Relaxed structures: HfZr2Ti2N5

Biaxial strain was applied to HfZr2Ti2N5 in the (0001) plane. Positive strain is tensile. Indices refer to the conventional cell of the ordered crystal (R-3m). The atoms and the rest of the lattice relaxed, so that the only stress is the imposed one.

HfZr2Ti2N5 (R-3m), -0.8% biaxial strain in the (0001) plane, relaxed in PBEsol (Quantum ESPRESSO):
{"group": "R-3m", "cell": {"a": 3.103, "c": 38.256}, "sites": [["Hf", "3a", 0, 0, 0], ["N", "3b", 0, 0, 0.5], ["N", "6c", 0, 0, 0.0958], ["N", "6c", 0, 0, 0.2996], ["Ti", "6c", 0, 0, 0.3992], ["Zr", "6c", 0, 0, 0.2022]]}

HfZr2Ti2N5 (R-3m), -1.6% biaxial strain in the (0001) plane, relaxed in PBEsol (Quantum ESPRESSO):
{"group": "R-3m", "cell": {"a": 3.078, "c": 38.502}, "sites": [["Hf", "3a", 0, 0, 0], ["N", "3b", 0, 0, 0.5], ["N", "6c", 0, 0, 0.0957], ["N", "6c", 0, 0, 0.2995], ["Ti", "6c", 0, 0, 0.3992], ["Zr", "6c", 0, 0, 0.2022]]}

HfZr2Ti2N5 (R-3m), -2.4% biaxial strain in the (0001) plane, relaxed in PBEsol (Quantum ESPRESSO):
{"group": "R-3m", "cell": {"a": 3.053, "c": 38.764}, "sites": [["Hf", "3a", 0, 0, 0], ["N", "3b", 0, 0, 0.5], ["N", "6c", 0, 0, 0.0956], ["N", "6c", 0, 0, 0.2993], ["Ti", "6c", 0, 0, 0.3991], ["Zr", "6c", 0, 0, 0.2021]]}

HfZr2Ti2N5 (R-3m), -2.4% biaxial strain in the (0001) plane, other dimensions held, relaxed in PBEsol (Quantum ESPRESSO):
{"group": "R-3m", "cell": {"a": 3.053, "c": 38.018}, "sites": [["Hf", "3a", 0, 0, 0], ["N", "3b", 0, 0, 0.5], ["N", "6c", 0, 0, 0.0956], ["N", "6c", 0, 0, 0.2993], ["Ti", "6c", 0, 0, 0.3991], ["Zr", "6c", 0, 0, 0.2022]]}
